Crystal record: PtZrMoSe6 (P3m1)

The starting structure is that of PtSe2 (P-3m1), with 1/3 of the Pt replaced by Mo and 1/3 of the Pt replaced by Zr in one ordered arrangement.

How was it computed?
r2SCAN+rVV10: meta-GGA DFT (our DFT code), gave the structure
HSE06: hybrid DFT (our DFT code), at the r2SCAN+rVV10 geometry
rVV10: plane-wave DFT (our DFT code), relaxed for itself

Computing times, on virtual CPUs of a shared Intel Xeon server
Method | k-points | One run
r2SCAN+rVV10 (our DFT code) | 9×9×2 | 4.4 min on 1 CPU
r2SCAN+rVV10 (VASP) | 9×9×2 | not given
rVV10 (our DFT code) | 9×9×2 | 2.6 min on 1 CPU
r2SCAN+SOC (our DFT code) | 9×9×2 | 4.1 min on 2 CPUs
MGGAC (VASP) | 9×9×2 | not given
HISS (our DFT code) | 5×5×1 | 4.7 min on 1 CPU
HSE06 (our DFT code) | 9×9×2 | 3.3 min on 6 CPUs
PBEsol+DMFT (w2dynamics) | 10×10×2 | not given
One run is the wall time to compute the 9-atom cell from scratch, at fixed geometry with those k-points, plus any analysis of its bands, orbitals and charges, which differs between methods. DMFT's k-points and times are for primitive cells, which can have fewer atoms, and one run covers its bands and all the iterations of its loop.

A machine-learned potential finds that this structure, once disturbed, distorts and gains at least 59 meV per atom. HSE06 tends to make a metal's bands too wide and its moments too large, so a GGA is often nearer to measurement. The density of states is a broadened average over interpolated bands, and can be 20% or more from the value at the Fermi level itself.

Where are the atoms?
{"space_group": "P3m1 (No. 156)", "abc_angstrom": [3.634, 3.634, 17.731], "angles": [90, 90, 120], "sites": [["Se", "1c", 0.6667, 0.3333, 0.252], ["Se", "1b", 0.3333, 0.6667, 0.0935], ["Se", "1c", 0.6667, 0.3333, 0.5716], ["Se", "1b", 0.3333, 0.6667, 0.4043], ["Se", "1c", 0.6667, 0.3333, 0.9222], ["Se", "1b", 0.3333, 0.6667, 0.7564], ["Zr", "1a", 0, 0, 0.664], ["Mo", "1a", 0, 0, 0.008], ["Pt", "1a", 0, 0, 0.328]]}

What does the calculation predict?
Property | r2SCAN+rVV10 | HSE06 | rVV10
Formation energy (eV/atom) | −0.777 | n/a | −0.624
Volume per atom (Å³) | 22.54 | n/a | 23.23
Density of states at E_F (states/eV per atom) | 0.21 | 0.13 | 0.29

It has no band gap in r2SCAN+rVV10, and the states at the Fermi level are mainly Mo d and Se p. It has none in HSE06 either. Dynamical mean-field theory (PBEsol+DMFT in w2dynamics; U = 3.2 eV and J = 0.53 eV on Mo d; a static U of 3 eV on Se p) describes the paramagnet at 600 K. Such results depend on U and J, and some true Mott insulators stay metals. The paramagnet is a Fermi liquid. It has a mass enhancement of 1.4 and no large unscreened d moment.